Computed properties of CaFeO4 (I41/a)

CaFeO4 was modelled from CaRuO4 (I41/a) by replacing Ru by Fe.

The geometry is from HSE06 (our DFT code, 420 eV cutoff) under symmetry constraints. Single-point runs followed with PBEsol+SOC (VASP). Values from r2SCAN (our DFT code) follow a separate relaxation.

Computing times, on virtual CPUs of a shared AMD EPYC server
Method | k-points | One run
HSE06 (our DFT code) | 5×5×5 | 1.8 min on 4 CPUs
r2SCAN (our DFT code) | 5×5×5 | 69 s on 1 CPU
PBEsol+SOC (VASP) | 5×5×5 | not given
MS-PBEl (VASP) | 5×5×5 | not given
r2SCAN+rVV10 (our DFT code) | 5×5×5 | 38 s on 1 CPU
r2SCANh (VASP) | 3×3×3 | not given
PBEsol+DMFT (w2dynamics) | 8×8×8 | not given
One run is the wall time to compute the 12-atom cell from scratch, at fixed geometry with those k-points, plus any analysis of its bands, orbitals and charges, which differs between methods. DMFT's k-points and times are for primitive cells, which can have fewer atoms, and one run covers its bands and all the iterations of its loop.

Bulk CaFeO4 was computed with one antiparallel order, which can lower its symmetry. At its relaxed geometry under PBEsol, the parallel order ends about 30 meV per magnetic atom higher, and no other order was tried. That test may not hold for HSE06, which finds much larger moments.

The crystal is tetragonal (I41/a). Its primitive cell in extended XYZ format, in Å:
12
Lattice="-5.0026 0 0 0 -5.0026 0 -2.5013 2.5013 5.948" pbc="T T T"
O -3.723 0.605 2.085
O -1.28 -3.106 0.889
O -4.398 1.221 5.059
O -3.106 -1.222 3.863
O -1.28 -0.605 2.085
O -3.723 -1.897 0.889
O -5.607 -1.221 5.059
O -1.897 1.222 3.863
Ca -5.003 -2.501 2.974
Ca 0 0 0
Fe -2.501 0 2.974
Fe -2.501 -2.501 0

Property | HSE06 | r2SCAN | PBEsol+SOC
Band gap (eV) | 3.06 | 1.33 | 0.54
Formation energy (eV/atom) | −1.442 | −1.803 | n/a
Volume per atom (Å³) | 12.40 | 12.22 | n/a
Harmonic-mean electron mass (m_e) | n/a | 2.577 | n/a
Harmonic-mean hole mass (m_e) | n/a | 3.72 | n/a
Highest TO phonon at Γ (cm⁻¹) | 892 | 876 | n/a

The machine-learned potential SevenNet-0 disagrees on the highest TO phonon at Γ, giving 637 cm⁻¹. Dynamical mean-field theory (PBEsol+DMFT in w2dynamics; U = 7.2 eV and J = 0.82 eV on Fe d; a static U of 8 eV on O p) describes the paramagnet at 600 K. Such results depend on U and J, and a gap is typically 0.6 eV off. The paramagnet is an insulator, whose states are 45% Fe d just below the gap and 64% just above. It has a gap of about 0.8 eV and unscreened d moments of up to 1.6 μB.

At 0 K, HSE06 finds no imaginary vibration at the zone centre, though the machine-learned potential SevenNet-0 finds it unstable against strain.